Relaxed structures: CdCl2

A second layer was laid on a sheet of CdCl2, in different stackings. The atoms and the in-plane lattice relaxed, and the threefold axis kept the layers from sliding.

A sheet of CdCl2, relaxed in r2SCAN+D3(BJ) (VASP):
3
Lattice="3.828 0 0 -1.914 3.3152 0 0 0 15.8968" pbc="T T F"
Cl 0 2.21 6.495
Cd 0 0 7.948
Cl 1.914 1.105 9.401

A sheet of CdCl2, relaxed in rev-vdW-DF2 (Quantum ESPRESSO):
3
Lattice="3.8553 0 0 -1.9277 3.3388 0 0 0 15.8968" pbc="T T F"
Cl 0 2.226 6.493
Cd 0 0 7.948
Cl 1.928 1.113 9.404

A sheet of CdCl2, relaxed in LDA (VASP):
3
Lattice="3.7622 0 0 -1.8811 3.2581 0 0 0 15.8968" pbc="T T F"
Cl 0 2.172 6.518
Cd 0 0 7.948
Cl 1.881 1.086 9.379

A sheet of CdCl2, two layers, parallel, Cl over Cd, relaxed in r2SCAN+D3(BJ) (VASP):
6
Lattice="3.8313 0 0 -1.9156 3.318 0 0 0 21.8236" pbc="T T F"
Cl 1.916 1.106 6.519
Cd 0 2.212 7.97
Cl 0 0 9.415
Cl 0 2.212 12.409
Cd 0 0 13.853
Cl 1.916 1.106 15.305

A sheet of CdCl2, two layers, parallel, Cl over Cd, relaxed in rev-vdW-DF2 (Quantum ESPRESSO):
6
Lattice="3.8588 0 0 -1.9294 3.3419 0 0 0 21.8236" pbc="T T F"
Cl 1.929 1.114 6.516
Cd 0 2.228 7.97
Cl 0 0 9.421
Cl 0 2.228 12.402
Cd 0 0 13.854
Cl 1.929 1.114 15.308

A sheet of CdCl2, two layers, parallel, Cl over Cd, relaxed in LDA (VASP):
6
Lattice="3.768 0 0 -1.884 3.2632 0 0 0 21.8236" pbc="T T F"
Cl 1.884 1.088 6.632
Cd 0 2.175 8.059
Cl 0 0 9.487
Cl 0 2.175 12.337
Cd 0 0 13.764
Cl 1.884 1.088 15.191

A sheet of CdCl2, two layers, parallel, Cl over Cl, relaxed in r2SCAN+D3(BJ) (VASP):
6
Lattice="3.8252 0 0 -1.9126 3.3127 0 0 0 22.5236" pbc="T T F"
Cl 1.913 1.104 6.537
Cd 0 2.208 7.991
Cl 0 0 9.443
Cl 0 0 13.081
Cd 1.913 1.104 14.532
Cl 0 2.208 15.986

A sheet of CdCl2, two layers, parallel, Cl over Cl, relaxed in rev-vdW-DF2 (Quantum ESPRESSO):
6
Lattice="3.8511 0 0 -1.9256 3.3352 0 0 0 22.5236" pbc="T T F"
Cl 1.926 1.112 6.537
Cd 0 2.223 7.996
Cl 0 0 9.453
Cl 0 0 13.07
Cd 1.926 1.112 14.528
Cl 0 2.223 15.986

A sheet of CdCl2, two layers, parallel, Cl over Cl, relaxed in LDA (VASP):
6
Lattice="3.7621 0 0 -1.8811 3.2581 0 0 0 22.5236" pbc="T T F"
Cl 1.881 1.086 6.65
Cd 0 2.172 8.081
Cl 0 0 9.512
Cl 0 0 13.011
Cd 1.881 1.086 14.443
Cl 0 2.172 15.873

A sheet of CdCl2, two layers, turned 180°, Cl over Cd, relaxed in r2SCAN+D3(BJ) (VASP):
6
Lattice="3.8305 0 0 -1.9153 3.3173 0 0 0 21.8236" pbc="T T F"
Cl 1.915 1.106 6.519
Cd 0 2.212 7.97
Cl 0 0 9.416
Cl 0 2.212 12.407
Cd 1.915 1.106 13.854
Cl 0 0 15.305

A sheet of CdCl2, two layers, turned 180°, Cl over Cd, relaxed in rev-vdW-DF2 (Quantum ESPRESSO):
6
Lattice="3.8587 0 0 -1.9293 3.3417 0 0 0 21.8236" pbc="T T F"
Cl 1.929 1.114 6.524
Cd 0 2.228 7.979
Cl 0 0 9.431
Cl 0 2.228 12.393
Cd 1.929 1.114 13.845
Cl 0 0 15.299

A sheet of CdCl2, two layers, turned 180°, Cl over Cd, relaxed in LDA (VASP):
6
Lattice="3.7676 0 0 -1.8838 3.2628 0 0 0 21.8236" pbc="T T F"
Cl 1.884 1.088 6.637
Cd 0 2.175 8.065
Cl 0 0 9.493
Cl 0 2.175 12.331
Cd 1.884 1.088 13.759
Cl 0 0 15.186

A sheet of CdCl2, two layers, turned 180°, Cl over Cl, relaxed in r2SCAN+D3(BJ) (VASP):
6
Lattice="3.8253 0 0 -1.9126 3.3128 0 0 0 22.5236" pbc="T T F"
Cl 1.913 1.104 6.539
Cd 0 2.209 7.993
Cl 0 0 9.444
Cl 0 0 13.08
Cd 0 2.209 14.531
Cl 1.913 1.104 15.985

A sheet of CdCl2, two layers, turned 180°, Cl over Cl, relaxed in rev-vdW-DF2 (Quantum ESPRESSO):
6
Lattice="3.8513 0 0 -1.9257 3.3353 0 0 0 22.5236" pbc="T T F"
Cl 1.926 1.112 6.538
Cd 0 2.224 7.996
Cl 0 0 9.453
Cl 0 0 13.07
Cd 0 2.224 14.528
Cl 1.926 1.112 15.986

A sheet of CdCl2, two layers, turned 180°, Cl over Cl, relaxed in LDA (VASP):
6
Lattice="3.7609 0 0 -1.8805 3.2571 0 0 0 22.5236" pbc="T T F"
Cl 1.88 1.086 6.617
Cd 0 2.171 8.048
Cl 0 0 9.481
Cl 0 0 13.042
Cd 0 2.171 14.475
Cl 1.88 1.086 15.907
